Cubic V12Ir3Rh from first principles

V12Ir3Rh was derived from V3Ir (Pm-3n) by replacing 25% of the Ir by Rh in an ordered pattern.

We optimised the atoms and lattice with plane-wave r2SCAN in VASP, keeping the symmetry. For comparison we relaxed it with PBEsol (VASP) and the machine-learned potential MACE-MPA-0.

Computing times, on virtual CPUs of a shared AMD EPYC server
Method | k-points | One run
r2SCAN (VASP) | 6×6×6 | not given
r2SCAN (GPAW) | 6×6×6 | 47 min on 8 CPUs
PBEsol (VASP) | 6×6×6 | not given
mBEEF (VASP) | 6×6×6 | not given
MACE-MPA-0 | n/a | under 1 s on 1 CPU
One run is the wall time to compute the 16-atom cell from scratch, at fixed geometry with those k-points, plus any analysis of its bands, orbitals and charges, which differs between methods.

The density of states is a broadened average over interpolated bands, and can be 20% or more from the value at the Fermi level itself.

Method | Formation energy (eV/atom) | Volume per atom (Å³) | Bulk modulus (GPa) | Density of states within 0.4 eV of E_F (states/eV per atom)
r2SCAN | −0.520 | 13.48 | n/a | 0.75
PBEsol | −0.466 | 13.21 | n/a | 0.84
MACE-MPA-0 | −0.445 | 13.42 | 215 | n/a

It has no band gap in r2SCAN, and the states at the Fermi level are mainly V d.

At 0 K, MACE-MPA-0 finds no imaginary vibration at the zone centre.

The crystal is cubic (Fm-3). Its primitive cell in extended XYZ format, in Å:
16
Lattice="4.7593 0 4.7593 0 4.7593 4.7593 -4.7593 0 4.7593" pbc="T T T"
V 1.19 0 2.383
V 1.19 0 7.136
V -1.19 0 7.136
V -1.19 0 2.383
V 2.377 3.57 9.519
V -2.377 3.57 9.519
V -2.377 1.19 4.759
V 2.377 1.19 4.759
V 0 2.377 3.57
V 0 2.383 8.329
V 0 2.383 10.708
V 0 2.377 5.949
Rh 0 0 0
Ir 0 0 4.759
Ir -2.38 2.38 7.139
Ir 2.38 2.38 7.139